Relaxed structures: Be2NiAgAl2

In Be2NiAgAl2 at 12 GPa, every Ag atom was replaced by Mg, Cd or In. Each began in the structure of Be2NiAgAl2, and the atoms and the lattice relaxed at 12 GPa within its symmetry.

Be2NiMgAl2 (Pm), at 12 GPa, relaxed in PBE (VASP) (doubtful: the cells may differ in a second way, such as a distortion that only some of them made, so their differences needn't come from the stated change):
{"group": "Pm", "cell": {"a": 4.515, "b": 4.931, "c": 6.666, "beta": 102.63}, "sites": [["Al", "1a", 0.4328, 0, 0.5523], ["Al", "1a", 0.5757, 0, 0.9528], ["Al", "1a", 0.9974, 0, 0.7266], ["Al", "1b", 0.7019, 0.5, 0.7148], ["Be", "1a", 0.3364, 0, 0.2219], ["Be", "1b", 0.2058, 0.5, 0.7308], ["Be", "1b", 0.3583, 0.5, 0.3307], ["Be", "1b", 0.5292, 0.5, 0.0384], ["Mg", "2c", 0.868, 0.251, 0.3493], ["Ni", "2c", 0.0632, 0.2676, 0.0165]]}

Be2NiCdAl2 (Pm), at 12 GPa, relaxed in PBE (VASP):
{"group": "Pm", "cell": {"a": 5.118, "b": 5.194, "c": 6.183, "beta": 111.07}, "sites": [["Al", "1a", 0.1362, 0, 0.7619], ["Al", "1a", 0.3342, 0, 0.4388], ["Al", "1a", 0.6797, 0, 0.8806], ["Al", "1b", 0.672, 0.5, 0.7631], ["Be", "1a", 0.4371, 0, 0.1222], ["Be", "1b", 0.1587, 0.5, 0.7368], ["Be", "1b", 0.3084, 0.5, 0.3736], ["Be", "1b", 0.4549, 0.5, 0.0631], ["Cd", "2c", 0.8248, 0.2543, 0.3766], ["Ni", "2c", 0.0847, 0.2636, 0.0534]]}

Be2NiInAl2 (Pm), at 12 GPa, relaxed in PBE (VASP) (doubtful: the cells may differ in a second way, such as a distortion that only some of them made, so their differences needn't come from the stated change):
{"group": "Pm", "cell": {"a": 5.484, "b": 5.368, "c": 5.985, "beta": 114.59}, "sites": [["Al", "1a", 0.3082, 0, 0.1393], ["Al", "1a", 0.6754, 0, 0.5874], ["Al", "1a", 0.8451, 0, 0.2488], ["Al", "1b", 0.3339, 0.5, 0.1921], ["Be", "1a", 0.5442, 0, 0.8845], ["Be", "1b", 0.5738, 0.5, 0.8778], ["Be", "1b", 0.7328, 0.5, 0.5963], ["Be", "1b", 0.839, 0.5, 0.2519], ["In", "2c", 0.1631, 0.2557, 0.6518], ["Ni", "2c", 0.9108, 0.2595, 0.9592]]}
